Relaxed structures: HfTiIr2Co2Zn2

One point defect at a time was put into HfTiIr2Co2Zn2: Zn vacancy (site 1 of 2); Zn-on-Hf antisite. The perfect cell has 32 atoms. Its lattice was held, and the atoms relaxed.

HfTiIr2Co2Zn2 (P-4m2), relaxed in BEEF-vdW (VASP):
{"group": "P-4m2", "cell": {"a": 4.311, "c": 6.131}, "sites": [["Co", "2g", 0, 0.5, 0.2605], ["Hf", "1a", 0, 0, 0], ["Ir", "2g", 0, 0.5, 0.7399], ["Ti", "1c", 0.5, 0.5, 0.5], ["Zn", "1b", 0.5, 0.5, 0], ["Zn", "1d", 0, 0, 0.5]]}

A neutral Zn vacancy (site 1 of 2) in HfTiIr2Co2Zn2 (P-4m2), 32-atom cell, relaxed in r2SCAN (our DFT code):
{"group": "I-4m2", "cell": {"a": 8.532, "c": 12.121}, "sites": [["Co", "8i", 0, 0.2492, 0.869], ["Co", "8i", 0, 0.2495, 0.3708], ["Hf", "8g", 0.247, 0.247, 0], ["Ir", "8i", 0, 0.248, 0.1308], ["Ir", "8i", 0, 0.2505, 0.6294], ["Ti", "2c", 0, 0.5, 0.25], ["Ti", "2d", 0, 0.5, 0.75], ["Ti", "4e", 0, 0, 0.2498], ["Zn", "2b", 0, 0, 0.5], ["Zn", "4f", 0, 0.5, 0.0007], ["Zn", "8h", 0.2498, 0.2502, 0.75]]}

A neutral Zn vacancy (site 1 of 2) in HfTiIr2Co2Zn2 (P-4m2), 32-atom cell, relaxed in PBEsol (our DFT code):
{"group": "I-4m2", "cell": {"a": 8.487, "c": 12.082}, "sites": [["Co", "8i", 0, 0.249, 0.8689], ["Co", "8i", 0, 0.2496, 0.3706], ["Hf", "8g", 0.2471, 0.2471, 0], ["Ir", "8i", 0, 0.2472, 0.1306], ["Ir", "8i", 0, 0.2506, 0.6294], ["Ti", "2c", 0, 0.5, 0.25], ["Ti", "2d", 0, 0.5, 0.75], ["Ti", "4e", 0, 0, 0.2502], ["Zn", "2b", 0, 0, 0.5], ["Zn", "4f", 0, 0.5, 0.001], ["Zn", "8h", 0.2499, 0.2501, 0.75]]}

A neutral Zn vacancy (site 1 of 2) in HfTiIr2Co2Zn2 (P-4m2), 32-atom cell, relaxed in BEEF-vdW (VASP):
{"group": "I-4m2", "cell": {"a": 8.622, "c": 12.262}, "sites": [["Co", "8i", 0, 0.2484, 0.8695], ["Co", "8i", 0, 0.2497, 0.3706], ["Hf", "8g", 0.2475, 0.2475, 0], ["Ir", "8i", 0, 0.2467, 0.1299], ["Ir", "8i", 0, 0.2507, 0.6292], ["Ti", "2c", 0, 0.5, 0.25], ["Ti", "2d", 0, 0.5, 0.75], ["Ti", "4e", 0, 0, 0.2502], ["Zn", "2b", 0, 0, 0.5], ["Zn", "4f", 0, 0.5, 0.0011], ["Zn", "8h", 0.25, 0.25, 0.75]]}

A neutral Zn-on-Hf antisite in HfTiIr2Co2Zn2 (P-4m2), 32-atom cell, relaxed in r2SCAN (our DFT code):
{"group": "I-4m2", "cell": {"a": 8.532, "c": 12.121}, "sites": [["Co", "8i", 0, 0.2439, 0.1272], ["Co", "8i", 0, 0.2488, 0.6297], ["Hf", "2b", 0, 0, 0.5], ["Hf", "4f", 0, 0.5, 0.501], ["Ir", "8i", 0, 0.2437, 0.8728], ["Ir", "8i", 0, 0.2496, 0.3698], ["Ti", "8h", 0.2488, 0.2512, 0.75], ["Zn", "2a", 0, 0, 0], ["Zn", "2c", 0, 0.5, 0.25], ["Zn", "2d", 0, 0.5, 0.75], ["Zn", "4e", 0, 0, 0.2502], ["Zn", "8g", 0.2495, 0.2495, 0]]}

A neutral Zn-on-Hf antisite in HfTiIr2Co2Zn2 (P-4m2), 32-atom cell, relaxed in PBEsol (our DFT code):
{"group": "I-4m2", "cell": {"a": 8.487, "c": 12.082}, "sites": [["Co", "8i", 0, 0.2436, 0.6272], ["Co", "8i", 0, 0.2491, 0.1301], ["Hf", "2a", 0, 0, 0], ["Hf", "4f", 0, 0.5, 0.0011], ["Ir", "8i", 0, 0.2432, 0.3731], ["Ir", "8i", 0, 0.2498, 0.8697], ["Ti", "8h", 0.2487, 0.2513, 0.25], ["Zn", "2b", 0, 0, 0.5], ["Zn", "2c", 0, 0.5, 0.25], ["Zn", "2d", 0, 0.5, 0.75], ["Zn", "4e", 0, 0, 0.2494], ["Zn", "8g", 0.2499, 0.2499, 0.5]]}

A neutral Zn-on-Hf antisite in HfTiIr2Co2Zn2 (P-4m2), 32-atom cell, relaxed in BEEF-vdW (VASP):
{"group": "I-4m2", "cell": {"a": 8.622, "c": 12.262}, "sites": [["Co", "8i", 0, 0.2445, 0.1276], ["Co", "8i", 0, 0.2491, 0.6298], ["Hf", "2b", 0, 0, 0.5], ["Hf", "4f", 0, 0.5, 0.501], ["Ir", "8i", 0, 0.2446, 0.8726], ["Ir", "8i", 0, 0.2498, 0.3701], ["Ti", "8h", 0.2488, 0.2512, 0.75], ["Zn", "2a", 0, 0, 0], ["Zn", "2c", 0, 0.5, 0.25], ["Zn", "2d", 0, 0.5, 0.75], ["Zn", "4e", 0, 0, 0.2506], ["Zn", "8g", 0.2498, 0.2498, 0]]}
